Hexagonal AgSrCO3F from first principles

AgSrCO3F was built from KSrCO3F (P-6m2) by replacing K by Ag.

Structure relaxed by r2SCAN in the program VASP. Also run on that structure: the hybrid HSE06 (PySCF). Relaxed separately: PBEsol (Quantum ESPRESSO).

Computing times, on virtual CPUs of a shared Intel Xeon server
Method | k-points | One run
r2SCAN (VASP) | 5×5×5 | not given
r2SCAN (GPAW) | 5×5×5 | 2.2 min on 2 CPUs
PBEsol (Quantum ESPRESSO) | 5×5×5 | not given
rSCAN (GPAW) | 5×5×5 | 2.3 min on 2 CPUs
HSE06 (PySCF) | 3×3×3 | not given
One run is the wall time to compute the 7-atom cell from scratch, at fixed geometry with those k-points, plus any analysis of its bands, orbitals and charges, which differs between methods.

A machine-learned potential finds that this structure, once disturbed, distorts and gains at least 55 meV per atom. The formation energy's elemental references include diamond-cubic C.

data_AgSrCO3F
_symmetry_space_group_name_H-M 'P-6m2'
_symmetry_Int_Tables_number 187
_cell_length_a 5.168
_cell_length_b 5.168
_cell_length_c 4.571
_cell_angle_alpha 90
_cell_angle_beta 90
_cell_angle_gamma 120
loop_
_atom_site_label
_atom_site_fract_x
_atom_site_fract_y
_atom_site_fract_z
C1 0 0 0.5
O1 0.2899 0.145 0.5
F1 0.3333 0.6667 0
Ag1 0.6667 0.3333 0
Sr1 0.3333 0.6667 0.5

Sr has 2 F at 2.29 and 6 O at 2.59 Å; C has 3 O at 1.30 Å.

At 0 K, PBEsol finds it unstable, with imaginary vibration at the zone centre (down to 109i cm⁻¹).

Band gap (eV): r2SCAN gives 2.32, HSE06 gives 3.52, PBEsol gives 1.79
Formation energy (eV/atom): r2SCAN gives −2.018, PBEsol gives −1.862
Volume per atom (Å³): r2SCAN gives 15.10, PBEsol gives 14.80
Harmonic-mean electron mass (m_e): r2SCAN gives 0.747, PBEsol gives 0.756
Highest TO phonon at Γ (cm⁻¹): PBEsol gives 1375

In r2SCAN the gap is direct; the valence edge is mainly O p; the conduction edge is mainly Ag s.